Relaxed structures: CaSb2

Films of CaSb2 with (100) faces were cut to different thicknesses. Each has the bulk's composition, and bare surfaces. The in-plane lattice was held at the bulk's, and all atoms relaxed.

The (100) surface of CaSb2 (Cmcm), 4.6 Å film, relaxed in PBEsol:
12
Lattice="4.2409 0 0 0 16.6915 0 0 0 15.2911" pbc="T T F"
Sb 1.06 12.718 4.557
Sb 3.181 11.016 5.509
Ca 3.181 14.378 6.26
Sb 1.06 8.239 6.643
Sb 3.181 0.699 6.918
Ca 3.181 5.622 7.492
Ca 1.06 11.069 7.8
Sb 1.06 15.992 8.373
Sb 3.181 8.452 8.648
Ca 1.06 2.312 9.031
Sb 1.06 5.675 9.782
Sb 3.181 3.973 10.735

The (100) surface of CaSb2 (Cmcm), 6.8 Å film, relaxed in PBEsol:
18
Lattice="4.2409 0 0 0 16.6915 0 0 0 17.5745" pbc="T T F"
Sb 3.181 11.548 6.4
Sb 1.06 13.484 6.398
Sb 1.06 8.544 6.528
Sb 3.181 16.49 6.524
Ca 1.06 2.197 6.612
Ca 3.181 6.145 6.62
Sb 3.181 3.118 8.782
Sb 1.06 5.227 8.792
Sb 3.181 8.399 8.789
Ca 1.06 10.89 8.789
Ca 3.181 14.146 8.786
Sb 1.06 16.637 8.785
Ca 1.06 2.2 10.954
Ca 3.181 6.148 10.963
Sb 3.181 16.493 11.047
Sb 1.06 8.546 11.051
Sb 3.181 11.552 11.176
Sb 1.06 13.489 11.175

The (100) surface of CaSb2 (Cmcm), 9.1 Å film, relaxed in PBEsol:
24
Lattice="4.2409 0 0 0 16.6915 0 0 0 19.8578" pbc="T T F"
Ca 1.06 2.397 6.493
Ca 3.181 5.947 6.493
Sb 3.181 11.556 6.462
Sb 1.06 13.48 6.462
Sb 1.06 8.547 6.641
Sb 3.181 16.489 6.641
Sb 1.06 0.125 8.621
Sb 3.181 8.22 8.621
Sb 3.181 3.143 8.713
Sb 1.06 5.202 8.713
Ca 1.06 10.863 8.827
Ca 3.181 14.173 8.827
Ca 1.06 2.517 11.031
Ca 3.181 5.827 11.031
Sb 3.181 11.489 11.145
Sb 1.06 13.547 11.145
Sb 1.06 8.471 11.236
Sb 3.181 16.566 11.236
Sb 1.06 0.202 13.217
Sb 3.181 8.143 13.217
Sb 3.181 3.21 13.396
Sb 1.06 5.134 13.396
Ca 1.06 10.743 13.365
Ca 3.181 14.293 13.365

The (100) surface of CaSb2 (Cmcm), 11.4 Å film, relaxed in PBEsol:
30
Lattice="4.2409 0 0 0 16.6915 0 0 0 22.1411" pbc="T T F"
Sb 3.181 11.55 6.377
Sb 1.06 13.484 6.378
Sb 1.06 8.524 6.535
Sb 3.181 16.51 6.534
Ca 1.06 2.252 6.595
Ca 3.181 6.09 6.597
Sb 3.181 8.347 8.717
Sb 1.06 16.688 8.716
Sb 3.181 3.127 8.752
Sb 1.06 5.218 8.755
Ca 1.06 10.862 8.755
Ca 3.181 14.172 8.755
Ca 1.06 2.358 11.069
Ca 3.181 5.986 11.072
Sb 1.06 8.51 11.071
Sb 3.181 11.476 11.071
Sb 1.06 13.56 11.07
Sb 3.181 16.525 11.07
Sb 3.181 3.127 13.386
Sb 1.06 5.218 13.389
Sb 3.181 8.348 13.425
Ca 1.06 10.863 13.387
Ca 3.181 14.173 13.386
Sb 1.06 16.689 13.424
Ca 1.06 2.254 15.544
Ca 3.181 6.093 15.546
Sb 1.06 8.526 15.607
Sb 3.181 16.512 15.606
Sb 3.181 11.552 15.764
Sb 1.06 13.485 15.764
